Relaxed structures: ScMnGe

Films of ScMnGe were cut with (001) or (100) faces. Each has the bulk's composition, and bare surfaces. Indices refer to the conventional cell of the ordered crystal (P4/nmm). The in-plane lattice was held at the bulk's, and all atoms relaxed.

The (100) surface of ScMnGe (P4/nmm), 9.5 Å film, spin-polarized, relaxed in PBEsol:
15
Lattice="3.7862 0 0 0 6.7193 0 0 0 20.5723" pbc="T T F"
Ge 0 1.579 6.481
Sc 0 4.548 6.573
Mn 1.893 0.076 6.674
Sc 1.893 2.238 8.389
Ge 1.893 5.078 8.425
Mn 0 6.675 8.439
Ge 0 1.593 10.286
Sc 0 4.437 10.286
Mn 1.893 6.707 10.286
Ge 1.893 5.078 12.148
Mn 0 6.675 12.133
Sc 1.893 2.238 12.183
Mn 1.893 0.076 13.899
Sc 0 4.548 14
Ge 0 1.579 14.092
